Relaxed structures: In2PSb

Films of In2PSb with (11-20) faces were cut to different thicknesses. Each has the bulk's composition, and bare surfaces. Indices refer to the conventional cell of the ordered crystal (R3m). On the cubic axes of the simpler crystal in which P and Sb aren't told apart, (11-20) is of the type {110}. The in-plane lattice was held at the bulk's, and all atoms relaxed.

The (11-20) surface of In2PSb (R3m), 6.7 Å film, relaxed in PBE (Quantum ESPRESSO):
12
Lattice="7.7463 -0.0002 0 -2.5586 7.2744 0 0 0 17.4495" pbc="T T F"
Sb 3.843 2.804 6.086
P -1.273 6.333 6.427
In 3.583 0.083 6.825
In 6.378 3.817 6.979
P 0.185 2.596 8.725
In 2.715 3.37 8.725
Sb 2.807 6.234 8.725
In -2.22 7.191 8.725
In 6.378 3.817 10.47
In 3.583 0.083 10.624
P -1.273 6.333 11.023
Sb 3.843 2.804 11.363
